Relaxed structures: InAlO3

Biaxial strain was applied to InAlO3 in the (10-10) plane. Positive strain is tensile. Indices refer to the conventional cell of the ordered crystal (P63/mmc). The atoms and the rest of the lattice relaxed, so that the only stress is the imposed one.

InAlO3 (P63/mmc), relaxed in PBE (our DFT code):
{"group": "P6_3/mmc", "cell": {"a": 3.286, "c": 12.021}, "sites": [["Al", "2c", "1/3", "2/3", 0.25], ["In", "2a", 0, 0, 0], ["O", "2b", 0, 0, 0.25], ["O", "4f", "1/3", "2/3", 0.0919]]}

InAlO3 (P63/mmc), -1% biaxial strain in the (10-10) plane, relaxed in PBE (our DFT code):
{"group": "Cmcm", "cell": {"a": 3.253, "b": 5.745, "c": 11.901}, "sites": [["Al", "4c", 0, 0.3351, 0.75], ["In", "4a", 0, 0, 0], ["O", "4c", 0, 0.0035, 0.75], ["O", "8f", 0, 0.3319, 0.5917]]}

InAlO3 (P63/mmc), -1% biaxial strain in the (10-10) plane, relaxed in LDA (VASP):
{"group": "Cmcm", "cell": {"a": 3.198, "b": 5.651, "c": 11.688}, "sites": [["Al", "4c", 0, 0.3346, 0.75], ["In", "4a", 0, 0, 0], ["O", "4c", 0, 0.0034, 0.75], ["O", "8f", 0, 0.3316, 0.5914]]}

InAlO3 (P63/mmc), -1% biaxial strain in the (10-10) plane, relaxed in r2SCAN (our DFT code):
{"group": "Cmcm", "cell": {"a": 3.218, "b": 5.686, "c": 11.754}, "sites": [["Al", "4c", 0, 0.3349, 0.75], ["In", "4a", 0, 0, 0], ["O", "4c", 0, 0.0035, 0.75], ["O", "8f", 0, 0.3318, 0.5915]]}

InAlO3 (P63/mmc), +1% biaxial strain in the (10-10) plane, relaxed in PBE (our DFT code):
{"group": "Cmcm", "cell": {"a": 3.318, "b": 5.638, "c": 12.142}, "sites": [["Al", "4c", 0, 0.3315, 0.75], ["In", "4a", 0, 0, 0], ["O", "4c", 0, 0.0037, 0.25], ["O", "8f", 0, 0.3347, 0.5921]]}

InAlO3 (P63/mmc), +1% biaxial strain in the (10-10) plane, relaxed in LDA (VASP):
{"group": "Cmcm", "cell": {"a": 3.263, "b": 5.54, "c": 11.924}, "sites": [["Al", "4c", 0, 0.3319, 0.75], ["In", "4a", 0, 0, 0], ["O", "4c", 0, 0.0036, 0.25], ["O", "8f", 0, 0.335, 0.5919]]}

InAlO3 (P63/mmc), +1% biaxial strain in the (10-10) plane, relaxed in r2SCAN (our DFT code):
{"group": "Cmcm", "cell": {"a": 3.283, "b": 5.577, "c": 11.992}, "sites": [["Al", "4c", 0, 0.3316, 0.75], ["In", "4a", 0, 0, 0], ["O", "4c", 0, 0.0037, 0.25], ["O", "8f", 0, 0.3348, 0.592]]}

InAlO3 (P63/mmc), +2% biaxial strain in the (10-10) plane, relaxed in PBE (our DFT code):
{"group": "Cmcm", "cell": {"a": 3.351, "b": 5.587, "c": 12.262}, "sites": [["Al", "4c", 0, 0.3295, 0.75], ["In", "4a", 0, 0, 0], ["O", "4c", 0, 0.0076, 0.25], ["O", "8f", 0, 0.3359, 0.5924]]}

InAlO3 (P63/mmc), +2% biaxial strain in the (10-10) plane, relaxed in LDA (VASP):
{"group": "Cmcm", "cell": {"a": 3.295, "b": 5.487, "c": 12.043}, "sites": [["Al", "4c", 0, 0.3303, 0.75], ["In", "4a", 0, 0, 0], ["O", "4c", 0, 0.0076, 0.25], ["O", "8f", 0, 0.3366, 0.5922]]}

InAlO3 (P63/mmc), +2% biaxial strain in the (10-10) plane, relaxed in r2SCAN (our DFT code):
{"group": "Cmcm", "cell": {"a": 3.316, "b": 5.525, "c": 12.111}, "sites": [["Al", "4c", 0, 0.3301, 0.75], ["In", "4a", 0, 0, 0], ["O", "4c", 0, 0.0073, 0.25], ["O", "8f", 0, 0.3362, 0.5922]]}

InAlO3 (P63/mmc), +2% biaxial strain in the (10-10) plane, other dimensions held, relaxed in PBE (our DFT code):
{"group": "Cmcm", "cell": {"a": 3.351, "b": 5.691, "c": 12.262}, "sites": [["Al", "4c", 0, 0.3311, 0.75], ["In", "4a", 0, 0, 0], ["O", "4c", 0, 0.0039, 0.25], ["O", "8f", 0, 0.3344, 0.5919]]}

InAlO3 (P63/mmc), +2% biaxial strain in the (10-10) plane, other dimensions held, relaxed in LDA (VASP):
{"group": "Cmcm", "cell": {"a": 3.295, "b": 5.595, "c": 12.043}, "sites": [["Al", "4c", 0, 0.3316, 0.75], ["In", "4a", 0, 0, 0], ["O", "4c", 0, 0.0037, 0.25], ["O", "8f", 0, 0.3347, 0.5917]]}

InAlO3 (P63/mmc), +2% biaxial strain in the (10-10) plane, other dimensions held, relaxed in r2SCAN (our DFT code):
{"group": "Cmcm", "cell": {"a": 3.316, "b": 5.631, "c": 12.111}, "sites": [["Al", "4c", 0, 0.3314, 0.75], ["In", "4a", 0, 0, 0], ["O", "4c", 0, 0.0038, 0.25], ["O", "8f", 0, 0.3345, 0.5917]]}
